Relaxed structures: YLuO3

In YLuO3, every Y atom was replaced by Al, Sc or La. Each began in the structure of YLuO3, and the atoms and the lattice relaxed within its symmetry.

AlLuO3 (P3m1), relaxed in PBEsol (VASP):
{"group": "P3m1", "cell": {"a": 3.24, "c": 6.273}, "sites": [["Al", "1a", 0, 0, 0.6721], ["Lu", "1c", "2/3", "1/3", 0.1921], ["O", "1a", 0, 0, 0.3888], ["O", "1b", "1/3", "2/3", 0.0367], ["O", "1c", "2/3", "1/3", 0.7103]]}

ScLuO3 (P3m1), relaxed in PBEsol (VASP):
{"group": "P3m1", "cell": {"a": 3.453, "c": 5.592}, "sites": [["Lu", "1c", "2/3", "1/3", 0.2369], ["O", "1a", 0, 0, 0.3632], ["O", "1b", "1/3", "2/3", 0.0029], ["O", "1c", "2/3", "1/3", 0.6583], ["Sc", "1a", 0, 0, 0.7387]]}

LaLuO3 (P3m1), relaxed in PBEsol (VASP):
{"group": "P3m1", "cell": {"a": 3.729, "c": 5.855}, "sites": [["La", "1a", 0, 0, 0.775], ["Lu", "1c", "2/3", "1/3", 0.2659], ["O", "1a", 0, 0, 0.3272], ["O", "1b", "1/3", "2/3", 0.0045], ["O", "1c", "2/3", "1/3", 0.6274]]}

LaLuO3 (P3m1), held on the lattice of YLuO3, relaxed in PBEsol (VASP):
{"group": "P3m1", "cell": {"a": 3.583, "c": 5.716}, "sites": [["La", "1a", 0, 0, 0.7742], ["Lu", "1c", "2/3", "1/3", 0.2569], ["O", "1a", 0, 0, 0.3319], ["O", "1b", "1/3", "2/3", 0.0129], ["O", "1c", "2/3", "1/3", 0.6241]]}
